Relaxed structures: SnSiGe2O8

In SnSiGe2O8, every Ge atom was replaced by V, Hf or W. Each began in the structure of SnSiGe2O8, and the atoms and the lattice relaxed within its symmetry.

Hf2SnSiO8 (Imm2), relaxed in PBEsol (VASP):
{"group": "Imm2", "cell": {"a": 6.542, "b": 6.641, "c": 6.17}, "sites": [["Hf", "2a", 0, 0, 0.5023], ["Hf", "2b", 0, 0.5, 0.2487], ["O", "4c", 0.1815, 0, 0.2207], ["O", "4c", 0.1845, 0, 0.7827], ["O", "4d", 0, 0.2891, 0.9999], ["O", "4d", 0, 0.3005, 0.4991], ["Si", "2a", 0, 0, 0.9969], ["Sn", "2b", 0, 0.5, 0.7473]]}

V2SnSiO8 (Imm2), held on the lattice of SnSiGe2O8, spin-polarized, relaxed in PBEsol (VASP):
{"group": "Imm2", "cell": {"a": 6.253, "b": 6.371, "c": 5.852}, "sites": [["O", "4c", 0.2064, 0.5, 0.0227], ["O", "4c", 0.2104, 0.5, 0.4862], ["O", "4d", 0, 0.1832, 0.7659], ["O", "4d", 0, 0.1869, 0.2304], ["Si", "2a", 0, 0, 0.9942], ["Sn", "2b", 0, 0.5, 0.7511], ["V", "2a", 0, 0, 0.4931], ["V", "2b", 0, 0.5, 0.251]]}
